Sr6Al4AsP7 (P1)

Sr6Al4AsP7 was built from Sr3Al2P4 (C2/c) by replacing 12.5% of the P by As in an ordered pattern.

How was it computed?
Structure relaxed by r2SCAN in our DFT code. Also run on that structure: the hybrid HSE06 (VASP). Relaxed separately: PBEsol (our DFT code).

Computing times, on virtual CPUs of a shared AMD EPYC server
Method | k-points | One run
r2SCAN (our DFT code) | 3×3×3 | 2.1 min on 1 CPU
PBEsol (our DFT code) | 3×3×3 | 80 s on 1 CPU
HISS (our DFT code) | 2×2×2 | 87 s on 1 CPU
HSE06 (VASP) | 2×2×2 | not given
One run is the wall time to compute the 18-atom cell from scratch, at fixed geometry with those k-points, plus any analysis of its bands, orbitals and charges, which differs between methods.

The formation energy's elemental references include orthorhombic P.

Where are the atoms?
The crystal is triclinic (P1). Its primitive cell in fractional coordinates:
a, b, c = 8.363, 8.376, 6.693 Å; α, β, γ = 91°, 90.95°, 75.24°
Al 0.0857 0.3269 0.9183
Al 0.9195 0.6757 0.0815
Al 0.6721 0.9175 0.5809
Al 0.3289 0.0821 0.4199
As 0.7901 0.4397 0.0254
P 0.2035 0.5591 0.9763
P 0.5591 0.202 0.4768
P 0.4412 0.7972 0.5238
P 0.083 0.24 0.5783
P 0.919 0.76 0.423
P 0.7608 0.9188 0.9214
P 0.2393 0.082 0.0795
Sr 0.9024 0.0956 0.2519
Sr 0.0985 0.9028 0.7498
Sr 0.7528 0.4917 0.5376
Sr 0.2473 0.5078 0.4577
Sr 0.5068 0.2447 0.9565
Sr 0.49 0.7562 0.0413

What does the calculation predict?
Property | Method and value
Band gap (eV) | r2SCAN gives 1.65, HSE06 gives 1.99, PBEsol gives 1.22
Formation energy (eV/atom) | r2SCAN gives −1.196, PBEsol gives −1.013
Volume per atom (Å³) | r2SCAN gives 25.18, PBEsol gives 24.50
Mean static permittivity | r2SCAN gives 14.9

In r2SCAN the gap is direct; the valence edge is mainly P p.

What is known of its stability?
At 0 K, r2SCAN finds no imaginary vibration at the zone centre. Its r2SCAN energy of mixing from Sr3Al2P4 and Sr3Al2As4 in the C2/c structure is −3 meV/atom.